Relaxed structures: CsMnBiCl6

Films of CsMnBiCl6 with (11-20) faces were cut to different thicknesses. Each has the bulk's composition, and bare surfaces. The in-plane lattice was held at the bulk's, and all atoms relaxed.

CsMnBiCl6 (P312), spin-polarized, relaxed in HSE06:
{"group": "P312", "cell": {"a": 6.928, "c": 7.74}, "sites": [["Bi", "1f", "2/3", "1/3", 0.5], ["Cl", "6l", 0.3158, 0.035, 0.3064], ["Cs", "1c", "1/3", "2/3", 0], ["Mn", "1b", 0, 0, 0.5]]}

The (11-20) surface of CsMnBiCl6 (P312), 3.4 Å film, spin-polarized, relaxed in HSE06:
9
Lattice="7.7506 0 0 0 11.9906 0 0 0 15.7964" pbc="T T F"
Cl 4.524 11.791 6.225
Cl 2.082 8.836 7.086
Cl 1.964 3.293 7.216
Bi 3.875 1.747 7.898
Cs 0 6.358 7.898
Mn 3.875 10.001 7.898
Cl 5.787 3.293 8.581
Cl 5.669 8.836 8.71
Cl 3.227 11.791 9.571

The (11-20) surface of CsMnBiCl6 (P312), 3.4 Å film, spin-polarized, relaxed in PBEsol:
9
Lattice="7.576 0 0 0 11.8263 0 0 0 15.7964" pbc="T T F"
Cl 4.445 11.597 6.244
Cl 2.038 8.725 7.084
Cl 1.873 3.265 7.217
Bi 3.788 1.721 7.898
Cs 0 6.274 7.898
Mn 3.788 9.876 7.898
Cl 5.703 3.265 8.579
Cl 5.538 8.725 8.712
Cl 3.131 11.597 9.552

The (11-20) surface of CsMnBiCl6 (P312), 3.4 Å film, spin-polarized, relaxed in r2SCAN:
9
Lattice="7.7455 0 0 0 11.9087 0 0 0 15.7964" pbc="T T F"
Cl 4.516 11.698 6.217
Cl 2.075 8.793 7.099
Cl 1.935 3.277 7.238
Bi 3.873 1.736 7.898
Cs 0 6.289 7.898
Mn 3.873 9.936 7.898
Cl 5.811 3.277 8.558
Cl 5.671 8.793 8.697
Cl 3.23 11.698 9.579

The (11-20) surface of CsMnBiCl6 (P312), 6.8 Å film, spin-polarized, relaxed in HSE06:
18
Lattice="7.7506 0 0 0 11.9906 0 0 0 19.2112" pbc="T T F"
Cl 2.235 2.113 5.511
Cl 5.078 0.055 7.836
Bi 2.734 1.923 7.904
Cl 3.86 4.434 8.015
Cl 3.975 8.16 8.324
Cl 1.543 11.418 8.288
Cs 0.826 6.477 8.381
Cl 0.534 2.962 8.715
Mn 3.668 10.421 8.778
Mn 4.083 4.426 10.433
Cl 7.217 8.957 10.496
Cs 6.924 0.482 10.83
Cl 3.775 2.164 10.887
Cl 6.208 5.423 10.923
Cl 3.891 10.43 11.196
Bi 5.016 7.918 11.307
Cl 2.673 6.05 11.375
Cl 5.515 8.108 13.701

The (11-20) surface of CsMnBiCl6 (P312), 6.8 Å film, spin-polarized, relaxed in PBEsol:
18
Lattice="7.576 0 0 0 11.8263 0 0 0 19.2112" pbc="T T F"
Cl 2.172 2.093 5.549
Cl 4.97 0.017 7.865
Bi 2.695 1.891 7.947
Cl 3.807 4.419 8.019
Cl 1.481 11.251 8.319
Cs 0.812 6.348 8.411
Cl 3.851 8.064 8.375
Cl 0.499 2.933 8.807
Mn 3.564 10.29 8.833
Mn 4.012 4.377 10.378
Cl 7.077 8.846 10.404
Cs 6.764 0.435 10.8
Cl 3.725 2.151 10.836
Cl 6.095 5.338 10.892
Cl 3.769 10.332 11.192
Cl 2.606 5.93 11.346
Bi 4.881 7.805 11.264
Cl 5.404 8.006 13.663

The (11-20) surface of CsMnBiCl6 (P312), 6.8 Å film, spin-polarized, relaxed in r2SCAN:
18
Lattice="7.7455 0 0 0 11.9087 0 0 0 19.2112" pbc="T T F"
Cl 2.215 2.088 5.518
Cl 5.079 0.051 7.86
Bi 2.728 1.904 7.92
Cl 3.867 4.423 8.003
Cl 3.982 8.104 8.337
Cl 1.536 11.313 8.323
Cs 0.823 6.44 8.361
Cl 0.527 2.957 8.757
Mn 3.668 10.354 8.808
Mn 4.078 4.4 10.403
Cl 7.218 8.912 10.455
Cs 6.923 0.486 10.85
Cl 3.763 2.15 10.874
Cl 6.21 5.358 10.889
Cl 3.878 10.377 11.208
Bi 5.018 7.859 11.291
Cl 2.667 6.006 11.351
Cl 5.531 8.042 13.693

The (11-20) surface of CsMnBiCl6 (P312), 10.2 Å film, spin-polarized, relaxed in HSE06:
27
Lattice="7.7506 0 0 0 11.9906 0 0 0 22.626" pbc="T T F"
Cl 3.259 8.606 6.236
Cl 1.953 3.662 6.831
Cl 2.075 11.917 7.277
Cs 0.626 6.862 7.543
Bi 3.553 1.992 7.883
Mn 3.749 10.006 7.994
Cl 5.291 11.786 8.572
Cl 5.437 8.301 9.158
Cl 5.223 3.743 9.259
Cl 2.181 9.448 9.849
Cl 2.4 2.07 10.139
Cl 2.361 5.784 10.422
Mn 3.875 3.965 11.313
Bi 3.875 7.815 11.313
Cs 0 11.715 11.313
Cl 5.39 5.784 12.204
Cl 5.35 2.07 12.487
Cl 5.57 9.448 12.777
Cl 2.527 3.743 13.367
Cl 2.314 8.301 13.468
Cl 2.46 11.786 14.054
Mn 4.001 10.006 14.632
Bi 4.198 1.992 14.743
Cs 7.124 6.862 15.083
Cl 5.676 11.917 15.349
Cl 5.798 3.662 15.795
Cl 4.492 8.606 16.39

The (11-20) surface of CsMnBiCl6 (P312), 10.2 Å film, spin-polarized, relaxed in PBEsol:
27
Lattice="7.576 0 0 0 11.8263 0 0 0 22.626" pbc="T T F"
Cl 3.311 8.495 6.31
Cl 1.841 3.644 6.895
Cl 2.013 11.689 7.342
Cs 0.683 6.82 7.595
Bi 3.462 1.97 7.937
Mn 3.695 9.885 8.047
Cl 5.193 11.649 8.622
Cl 5.388 8.26 9.218
Cl 5.122 3.692 9.295
Cl 2.114 9.281 9.812
Cl 2.323 2.039 10.21
Cl 2.287 5.651 10.42
Mn 3.788 3.886 11.313
Bi 3.788 7.689 11.313
Cs 0 11.496 11.313
Cl 5.289 5.651 12.206
Cl 5.253 2.039 12.416
Cl 5.462 9.281 12.814
Cl 2.454 3.692 13.331
Cl 2.188 8.26 13.408
Cl 2.383 11.649 14.004
Mn 3.881 9.885 14.579
Bi 4.114 1.97 14.689
Cs 6.893 6.82 15.031
Cl 5.563 11.689 15.284
Cl 5.735 3.644 15.731
Cl 4.265 8.495 16.316

The (11-20) surface of CsMnBiCl6 (P312), 10.2 Å film, spin-polarized, relaxed in r2SCAN:
27
Lattice="7.7455 0 0 0 11.9087 0 0 0 22.626" pbc="T T F"
Cl 3.333 8.544 6.269
Cl 1.898 3.67 6.923
Cl 2.075 11.808 7.302
Cs 0.623 6.872 7.572
Bi 3.554 1.99 7.898
Mn 3.761 9.945 8.027
Cl 5.273 11.723 8.654
Cl 5.469 8.265 9.189
Cl 5.232 3.727 9.264
Cl 2.175 9.363 9.839
Cl 2.424 2.025 10.178
Cl 2.361 5.704 10.399
Mn 3.873 3.911 11.313
Bi 3.873 7.737 11.313
Cs 0 11.616 11.313
Cl 5.384 5.704 12.227
Cl 5.321 2.025 12.448
Cl 5.571 9.363 12.787
Cl 2.513 3.727 13.362
Cl 2.277 8.265 13.437
Cl 2.472 11.723 13.972
Mn 3.984 9.945 14.599
Bi 4.192 1.99 14.728
Cs 7.123 6.872 15.054
Cl 5.67 11.808 15.324
Cl 5.847 3.67 15.703
Cl 4.412 8.544 16.357

The (11-20) surface of CsMnBiCl6 (P312), 13.7 Å film, spin-polarized, relaxed in HSE06:
36
Lattice="7.7506 0 0 0 11.9906 0 0 0 26.0408" pbc="T T F"
Cl 3.031 8.523 6.383
Cl 1.751 3.643 6.875
Cl 1.877 11.935 7.432
Cs 0.449 6.748 7.757
Bi 3.44 2.021 7.851
Mn 3.575 10.031 8.022
Cl 5.236 11.781 8.192
Cl 5.26 3.761 9.073
Cl 5.419 8.457 9.269
Cl 2.159 9.482 9.996
Cl 2.499 2.083 10.186
Cl 2.531 5.778 10.397
Cs 7.489 11.829 10.869
Mn 4.124 4.004 11.266
Bi 3.918 7.893 11.399
Cl 5.54 5.885 12.211
Cl 5.467 2.223 12.425
Cl 5.229 9.823 12.767
Cl 2.521 3.828 13.274
Cl 2.284 8.218 13.616
Cl 2.21 11.88 13.83
Bi 3.833 1.897 14.642
Mn 3.627 10 14.775
Cs 0.261 5.834 15.172
Cl 5.219 11.773 15.644
Cl 5.251 8.078 15.854
Cl 5.592 3.487 16.045
Cl 2.331 2.462 16.772
Cl 2.49 9.756 16.968
Cl 2.514 5.785 17.849
Mn 4.175 4.035 18.019
Bi 4.311 8.017 18.19
Cs 7.302 0.753 18.284
Cl 5.873 5.94 18.608
Cl 5.999 9.638 19.166
Cl 4.719 2.528 19.658

The (11-20) surface of CsMnBiCl6 (P312), 13.7 Å film, spin-polarized, relaxed in PBEsol:
36
Lattice="7.576 0 0 0 11.8263 0 0 0 26.0408" pbc="T T F"
Cl 3.097 8.455 6.461
Cl 1.658 3.644 6.991
Cl 1.795 11.71 7.612
Cs 0.549 6.757 7.83
Bi 3.344 2.002 7.975
Mn 3.544 9.912 8.115
Cl 5.159 11.658 8.163
Cl 5.221 3.623 9.188
Cl 5.405 8.462 9.323
Cl 2.123 9.286 10.007
Cl 2.433 2.065 10.335
Cl 2.554 5.656 10.371
Cs 7.317 11.624 10.825
Mn 4.076 3.923 11.318
Bi 3.891 7.759 11.424
Cl 5.506 5.735 12.228
Cl 5.357 2.144 12.467
Cl 5.09 9.762 12.778
Cl 2.486 3.849 13.263
Cl 2.219 8.057 13.573
Cl 2.07 11.648 13.812
Bi 3.685 1.846 14.617
Mn 3.5 9.836 14.722
Cs 0.259 5.711 15.216
Cl 5.143 7.978 15.706
Cl 5.022 11.569 15.67
Cl 5.453 3.373 16.034
Cl 2.171 2.548 16.718
Cl 2.355 9.536 16.853
Mn 4.032 3.999 17.926
Cl 2.417 5.745 17.878
Bi 4.232 7.915 18.066
Cs 7.027 0.844 18.211
Cl 5.781 5.797 18.429
Cl 5.918 9.557 19.05
Cl 4.479 2.542 19.58

The (11-20) surface of CsMnBiCl6 (P312), 13.7 Å film, spin-polarized, relaxed in r2SCAN:
36
Lattice="7.7455 0 0 0 11.9087 0 0 0 26.0408" pbc="T T F"
Cl 3.094 8.463 6.442
Cl 1.679 3.644 7.035
Cl 1.866 11.831 7.517
Cs 0.446 6.767 7.829
Bi 3.44 2.019 7.906
Mn 3.593 9.967 8.082
Cl 5.241 11.722 8.219
Cl 5.324 3.703 9.11
Cl 5.455 8.451 9.314
Cl 2.159 9.385 10.021
Cl 2.574 2.025 10.283
Cl 2.601 5.705 10.35
Cs 7.509 11.74 10.854
Mn 4.176 3.964 11.287
Bi 3.932 7.822 11.425
Cl 5.596 5.824 12.237
Cl 5.508 2.188 12.451
Cl 5.177 9.821 12.766
Cl 2.569 3.867 13.275
Cl 2.237 8.142 13.589
Cl 2.15 11.779 13.804
Bi 3.813 1.868 14.616
Mn 3.569 9.919 14.754
Cs 0.236 5.785 15.187
Cl 5.144 11.66 15.691
Cl 5.171 7.979 15.758
Cl 5.586 3.43 16.02
Cl 2.29 2.496 16.727
Cl 2.422 9.657 16.931
Cl 2.505 5.767 17.821
Mn 4.153 4.013 17.959
Bi 4.305 7.973 18.135
Cs 7.299 0.812 18.212
Cl 5.879 5.876 18.524
Cl 6.066 9.599 19.006
Cl 4.651 2.509 19.599
